Computed properties of Cd2Hg2SeTe3 (R-3m)

Cd2Hg2SeTe3 was modelled from Pb2Hg2SeTe3 (R-3m; itself made from PbTe by substitution) by replacing Pb by Cd.

The geometry is from r2SCAN (VASP, 450 eV cutoff) under symmetry constraints. Single-point runs followed with the hybrid HSE06 (VASP). Values from PBEsol (VASP) and the machine-learned potential PET-MAD-S 1.6 follow a separate relaxation.

Computing times, on virtual CPUs of a shared Intel Xeon server
Method | k-points | One run
r2SCAN (VASP) | 10×10×10 | 4.1 min on 8 CPUs
PBEsol (VASP) | 10×10×10 | 86 s on 16 CPUs
HSE06 (VASP) | 8×8×8 | 97 min on 16 CPUs
PET-MAD-S 1.6 | n/a | under 1 s on 1 CPU
One run is the wall time to compute the 8-atom cell from scratch, at fixed geometry with those k-points, plus any analysis of its bands, orbitals and charges, which differs between methods. HSE06 (VASP) takes its exact exchange from every second k-point along each axis.

A machine-learned potential finds that this structure, once disturbed, distorts and gains at least 101 meV per atom. HSE06 tends to make a metal's bands too wide and its moments too large, so a GGA is often nearer to measurement. The density of states is a broadened average over interpolated bands, and can be 20% or more from the value at the Fermi level itself.

Property | Method and value
Formation energy (eV/atom) | r2SCAN gives −0.217, PBEsol gives −0.158, PET-MAD-S 1.6 gives −0.243
Volume per atom (Å³) | r2SCAN gives 27.16, PBEsol gives 26.06, PET-MAD-S 1.6 gives 27.22
Density of states at E_F (states/eV per atom) | r2SCAN gives 0.52, HSE06 gives 0.35, PBEsol gives 0.53

It has no band gap in r2SCAN. It has none in HSE06 either.

At 0 K, PET-MAD-S 1.6 finds it unstable, with imaginary vibration at the zone centre (down to 50i cm⁻¹).

{"space_group": "R-3m (No. 166, hexagonal axes)", "abc_angstrom": [4.242, 4.242, 41.827], "angles": [90, 90, 120], "sites": [["Se", "3a", 0, 0, 0], ["Te", "6c", 0, 0, 0.2513], ["Te", "3b", 0, 0, 0.5], ["Hg", "6c", 0, 0, 0.3709], ["Cd", "6c", 0, 0, 0.1235]]}